Tetragonal MgIrGe from first principles

The starting structure is a calculated one from the Alexandria database (agm002220591).

Method
We optimised the atoms and lattice with plane-wave r2SCAN in our DFT code, keeping the symmetry. For comparison we relaxed it with PBEsol (our DFT code) and the machine-learned potential MACE-MPA-0.

Computing times, on virtual CPUs of a shared AMD EPYC server
Method | k-points | One run
r2SCAN (our DFT code) | 10×10×7 | 58 s on 1 CPU
r2SCAN (VASP) | 10×10×7 | not given
PBEsol (our DFT code) | 10×10×7 | 36 s on 1 CPU
r2SCAN+rVV10 (VASP) | 10×10×7 | not given
SCAN+rVV10 (VASP) | 10×10×7 | not given
HSE06 (our DFT code) | 10×10×7 | 2.7 min on 8 CPUs
HSE03 (our DFT code) | 10×10×7 | 2 min on 8 CPUs
MACE-MPA-0 | n/a | under 1 s on 1 CPU
One run is the wall time to compute the 6-atom cell from scratch, at fixed geometry with those k-points, plus any analysis of its bands, orbitals and charges, which differs between methods.

The density of states is a broadened average over interpolated bands, and can be 20% or more from the value at the Fermi level itself.

Structure
The crystal is tetragonal (P4/nmm). Its primitive cell in fractional coordinates:
a, b, c = 4.102, 4.102, 6.112 Å; α, β, γ = 90°, 90°, 90°
Mg 0.5 0 0.3104
Mg 0 0.5 0.6896
Ge 0.5 0 0.7577
Ge 0 0.5 0.2423
Ir 0 0 0
Ir 0.5 0.5 0

Stability
At 0 K, PBEsol finds no imaginary vibration at the zone centre.

Properties
Property | r2SCAN | PBEsol | MACE-MPA-0
Formation energy (eV/atom) | −0.468 | −0.432 | −0.466
Volume per atom (Å³) | 17.14 | 17.01 | 17.23
Bulk modulus (GPa) | n/a | 117 | 113
Density of states at E_F (states/eV per atom) | 0.39 | 0.41 | n/a
Shear modulus (GPa) | n/a | 48 | 50
Debye temperature from elasticity (K) | n/a | 293 | 299
Highest phonon at Γ (cm⁻¹) | n/a | 311 | 290

It has no band gap in r2SCAN. It has none in HSE06 or HSE03 either. Local-orbital PBEsol in the program CP2K has no result, as its relaxation didn't settle in 14 steps.